Trigonal KSnGaF6 from first principles

KSnGaF6 was built from NaSnGaF6 (P312) by replacing Na by K.

How was it computed?
The geometry is from r2SCAN (our DFT code, 500 eV cutoff) under symmetry constraints. Single-point runs followed with the hybrid HSE06 (our DFT code). Values from PBEsol (our DFT code) follow a separate relaxation.

Computing times, on virtual CPUs of a shared AMD EPYC server
Method | k-points | One run
r2SCAN (our DFT code) | 6×6×5 | 36 s on 1 CPU
PBEsol (our DFT code) | 6×6×5 | 23 s on 1 CPU
LAK (VASP) | 6×6×5 | not given
mBEEF (VASP) | 6×6×5 | not given
DD-RSH-CAM (VASP) | 3×3×3 | not given
HSE06 (our DFT code) | 3×3×3 | 53 s on 1 CPU
HSE06+BSE (VASP) | 5×5×5 | not given
One run is the wall time to compute the 9-atom cell from scratch, at fixed geometry with those k-points, plus any analysis of its bands, orbitals and charges, which differs between methods. One run of DD-RSH-CAM (VASP) leaves out the run for its permittivity. Semilocal runs correct the energies, forces and stresses of HSE06 (our DFT code) for a coarse k-mesh, and a single run's time leaves them out. The time of a method with +BSE in its name includes its semilocal bands and screening, but not the run whose gap it borrows.

A machine-learned potential finds that this structure, once disturbed, distorts and gains at least 48 meV per atom. The HSE06 k-mesh is coarse, which can put its gap about 0.05 eV off.

What does the calculation predict?
Band gap (eV): r2SCAN gives 4.05, HSE06 gives 4.91, PBEsol gives 3.61
Formation energy (eV/atom): r2SCAN gives −2.702, PBEsol gives −2.517
Volume per atom (Å³): r2SCAN gives 15.80, PBEsol gives 15.81
Bulk modulus (GPa): PBEsol gives 57
Harmonic-mean electron mass (m_e): r2SCAN gives 0.693, HSE06 gives 0.679, PBEsol gives 0.665
Harmonic-mean hole mass (m_e): r2SCAN gives 1.18, HSE06 gives 1.14, PBEsol gives 1.11

In r2SCAN the gap is indirect; the valence edge is mainly F p and Sn s; the conduction edge is mainly Sn p. The hybrid DD-RSH-CAM in the program VASP disagrees on the band gap, giving 7.10 eV. Excitons were added by the Bethe-Salpeter equation (HSE06+BSE, in VASP), on r2SCAN bands moved rigidly to the gap of HSE06. In tests, such excitons' binding energies lay 10 to 90% above those of published calculations. The ions are held still. In a polar crystal their screening weakens the real binding, at times severalfold if it is well under 1 eV. The equation's k-mesh and limited bands can put its refractive index 5% off, or 10% near the absorption edge. HSE06's gap is often 1 to 3 eV too narrow in a wide-gap crystal, and about 1 eV in a thin film, which puts the excitons too low by as much, and an index up to 15% too high. In HSE06+BSE, the lowest direct exciton's binding energy is 1.06 eV, the lowest bright exciton's energy is 4.20 eV and the mean refractive index at 589 nm is 1.77. The binding energy counts from the smallest direct gap, and that exciton is bright.

What is known of its stability?
At 0 K, r2SCAN finds it unstable, with imaginary vibration at the zone centre (down to 81i cm⁻¹).

Where are the atoms?
The crystal is trigonal (P312). Its primitive cell in extended XYZ format, in Å:
9
Lattice="5.8256 0 0 -2.9128 5.0451 0 0 0 4.8396" pbc="T T T"
F -0.905 2.086 1.099
F 1.558 3.218 1.099
F -0.653 4.786 1.099
F 0.653 4.786 3.74
F 0.905 2.086 3.74
F -1.558 3.218 3.74
K 0 0 0
Ga 0 3.363 0
Sn 2.913 1.682 2.42